Crystal record: Pt2Cu5Ag (I4/mmm)

Pt2Cu5Ag was built from PtCu3 (Pm-3m) by replacing 16.7% of the Cu by Ag in an ordered pattern.

Method
Structure relaxed by r2SCAN in a DFT program. Relaxed separately: the hybrid HSE06, PBEsol and the machine-learned potential PET-OMAD-S.

Computing times, on virtual CPUs of a shared AMD EPYC server
Method | k-points | One run
r2SCAN | 10×10×10 | 79 s on 1 CPU
PBEsol | 10×10×10 | 62 s on 1 CPU
r2SCAN+D3(BJ)-ATM+SOC | 10×10×10 | 2 min on 2 CPUs
HSE12 | 8×8×8 | 50 s on 12 CPUs
HSE06 | 8×8×8 | 50 s on 12 CPUs
PET-OMAD-S | n/a | under 1 s on 1 CPU
One run is the wall time to compute the 8-atom cell from scratch, at fixed geometry with those k-points, plus any analysis of its bands, orbitals and charges, which differs between methods.

HSE06 tends to make a metal's bands too wide and its moments too large, so a GGA is often nearer to measurement. The density of states is a broadened average over interpolated bands, and can be 20% or more from the value at the Fermi level itself.

Properties
Property | Method and value
Formation energy (eV/atom) | r2SCAN gives −0.083, HSE06 gives −0.122, PBEsol gives −0.061, PET-OMAD-S gives −0.064
Volume per atom (Å³) | r2SCAN gives 13.22, HSE06 gives 13.52, PBEsol gives 13.00, PET-OMAD-S gives 12.99
Bulk modulus (GPa) | PBEsol gives 189, PET-OMAD-S gives 169
Density of states within 0.4 eV of E_F (states/eV per atom) | r2SCAN gives 0.38, HSE06 gives 0.24, PBEsol gives 0.43
Shear modulus (GPa) | PBEsol gives 59, PET-OMAD-S gives 55
Debye temperature from elasticity (K) | PBEsol gives 304, PET-OMAD-S gives 293

It has no band gap in r2SCAN, and the states at the Fermi level are mainly Cu d, Cu s and Pt d. It has none in HSE12 or HSE06 either.

Stability
At 0 K, r2SCAN finds a vibration that is very soft or unstable, though HSE06 finds no imaginary vibration at the zone centre.

Structure
data_Pt2Cu5Ag
_symmetry_space_group_name_H-M 'I4/mmm'
_symmetry_Int_Tables_number 139
_cell_length_a 5.448
_cell_length_b 5.448
_cell_length_c 7.126
_cell_angle_alpha 90
_cell_angle_beta 90
_cell_angle_gamma 90
loop_
_atom_site_label
_atom_site_fract_x
_atom_site_fract_y
_atom_site_fract_z
Ag1 0 0 0.5
Cu1 0 0 0
Cu2 0.25 0.25 0.25
Pt1 0 0.5 0